Relaxed structures: Ba2ZrTiO6

In Ba2ZrTiO6, one Zr atom in 4 was replaced by La or Hf. All runs used one cell of 40 atoms, in which the atoms and the lattice relaxed.

La substituting for Zr in Ba2ZrTiO6 (P4mm), 1 in 4, spin-polarized, relaxed in PBE (VASP):
{"group": "I4mm", "cell": {"a": 11.715, "c": 8.755}, "sites": [["Ba", "8d", 0, 0.2523, 0.276], ["Ba", "8d", 0, 0.2523, 0.7843], ["La", "2a", 0, 0, 0.5397], ["O", "2a", 0, 0, 0.2781], ["O", "2a", 0, 0, 0.808], ["O", "4b", 0, 0.5, 0.2928], ["O", "8c", 0.1287, 0.1287, 0.0478], ["O", "8c", 0.1405, 0.1405, 0.5621], ["O", "8c", 0.2475, 0.2475, 0.313], ["O", "16e", 0.125, 0.3702, 0.0444], ["Ti", "8c", 0.2486, 0.2486, 0.0175], ["Zr", "2a", 0, 0, 0.0398], ["Zr", "4b", 0, 0.5, 0.0342]]}

Hf substituting for Zr in Ba2ZrTiO6 (P4mm), 1 in 4, relaxed in PBE (VASP):
{"group": "I4mm", "cell": {"a": 11.611, "c": 8.48}, "sites": [["Ba", "8d", 0, 0.2497, 0.7859], ["Ba", "8d", 0, 0.2497, 0.2857], ["Hf", "2a", 0, 0, 0.0408], ["O", "2a", 0, 0, 0.292], ["O", "2a", 0, 0, 0.7948], ["O", "4b", 0, 0.5, 0.2938], ["O", "8c", 0.128, 0.128, 0.0458], ["O", "8c", 0.1289, 0.1289, 0.5459], ["O", "8c", 0.2499, 0.2499, 0.8081], ["O", "16e", 0.1288, 0.3709, 0.0465], ["Ti", "8c", 0.2496, 0.2496, 0.0209], ["Zr", "2a", 0, 0, 0.5406], ["Zr", "4b", 0, 0.5, 0.0408]]}
